Relaxed structures: Li2CaBr4

In Li2CaBr4, a fraction x of the Li atoms was replaced by Na. Every composition used one cell of 7 atoms with 2 of these sites, and the atoms and the lattice relaxed.

Li2CaBr4 (C2/m), relaxed in r2SCAN (GPAW):
{"group": "C2/m", "cell": {"a": 13.733, "b": 4.302, "c": 7.067, "beta": 104.59}, "sites": [["Br", "4i", 0.1203, 0.5, 0.9038], ["Br", "4i", 0.1315, 0, 0.3973], ["Ca", "2a", 0, 0, 0], ["Li", "4i", 0.1779, 0.5, 0.5954]]}

NaLiCaBr4 (Cm), relaxed in r2SCAN (GPAW):
{"group": "Cm", "cell": {"a": 14.796, "b": 4.262, "c": 7.046, "beta": 113.94}, "sites": [["Br", "2a", 0.1187, 0.5, 0.9611], ["Br", "2a", 0.1317, 0, 0.4219], ["Br", "2a", 0.3621, 0, 0.028], ["Br", "2a", 0.3782, 0.5, 0.55], ["Ca", "2a", 0.4964, 0.5, 0.9972], ["Li", "2a", 0.2937, 0, 0.3439], ["Na", "2a", 0.2192, 0.5, 0.698]]}

NaLiCaBr4 (Cm), relaxed in PBEsol+D3(BJ) (SIESTA):
{"group": "Cm", "cell": {"a": 14.247, "b": 4.061, "c": 6.794, "beta": 114.44}, "sites": [["Br", "2a", 0.1168, 0, 0.4322], ["Br", "2a", 0.1416, 0.5, 0.0046], ["Br", "2a", 0.3624, 0, 0.0218], ["Br", "2a", 0.3808, 0.5, 0.5346], ["Ca", "2a", 0.4984, 0.5, 0.9884], ["Li", "2a", 0.2748, 0, 0.319], ["Na", "2a", 0.2252, 0.5, 0.6995]]}

Na2CaBr4 (C2/m), relaxed in r2SCAN (GPAW):
{"group": "C2/m", "cell": {"a": 15.023, "b": 4.265, "c": 7.392, "beta": 116.12}, "sites": [["Br", "4i", 0.1179, 0, 0.4244], ["Br", "4i", 0.1333, 0.5, 0.9893], ["Ca", "2a", 0, 0, 0], ["Na", "4i", 0.2165, 0.5, 0.694]]}
